Pb4SnSTe4 (I4mm)

The starting structure is that of PbTe (Fm-3m), with 1/5 of the Te replaced by S and 1/5 of the Pb replaced by Sn in one ordered arrangement.

How was it computed?
Our DFT code relaxed the cell in r2SCAN, with our DFT code's soft PAW datasets, plane waves to 500 eV, Gaussian smearing of 0.1 eV. That geometry also served for the hybrid HSE06 (our DFT code). A copy was also relaxed with PBEsol (our DFT code).

Computing times, on virtual CPUs of a shared Intel Xeon server
Method | k-points | One run
r2SCAN (our DFT code) | 7×7×7 | 2.4 min on 4 CPUs
r2SCAN (VASP) | 7×7×7 | not given
PBEsol (our DFT code) | 7×7×7 | 3.4 min on 4 CPUs
TM (VASP) | 7×7×7 | not given
r2SCAN+rVV10 (our DFT code) | 7×7×7 | 1.9 min on 2 CPUs
HSE06 (our DFT code) | 4×4×4 | 3.2 min on 4 CPUs
HISS (our DFT code) | 4×4×4 | 2.9 min on 4 CPUs
One run is the wall time to compute the 10-atom cell from scratch, at fixed geometry with those k-points, plus any analysis of its bands, orbitals and charges, which differs between methods.

A machine-learned potential finds that this structure, once disturbed, distorts and gains at least 10 meV per atom. Spin-orbit coupling is left out of the properties listed below, though the crystal holds Pb and Te. The formation energy's elemental references include the S8 molecule.

Where are the atoms?
The crystal is tetragonal (I4mm). Its primitive cell in fractional coordinates:
a, b, c = 4.54, 4.54, 16.486 Å; α, β, γ = 97.91°, 82.09°, 90°
S 0.6065 0.3935 0.7869
Sn 0.6887 0.3113 0.6227
Te 0.0039 0.9961 0.9922
Te 0.4044 0.5956 0.1913
Te 0.801 0.199 0.398
Te 0.1999 0.8001 0.6001
Pb 0.897 0.103 0.2061
Pb 0.2973 0.7027 0.4055
Pb 0.1008 0.8992 0.7984
Pb 0.5006 0.4994 0.9989

What does the calculation predict?
Band gap (eV): r2SCAN gives 0.39, HSE06 gives 0.55, PBEsol gives 0.03
Formation energy (eV/atom): r2SCAN gives −0.463, PBEsol gives −0.360
Volume per atom (Å³): r2SCAN gives 33.33, PBEsol gives 31.49
Harmonic-mean electron mass (m_e): r2SCAN gives 0.504

In r2SCAN the gap is direct; the valence edge is mainly Te p and Sn s.

What is known of its stability?
At 0 K, the machine-learned potential PET-OMat-S finds it unstable, with imaginary vibration at the zone centre (down to 75i cm⁻¹).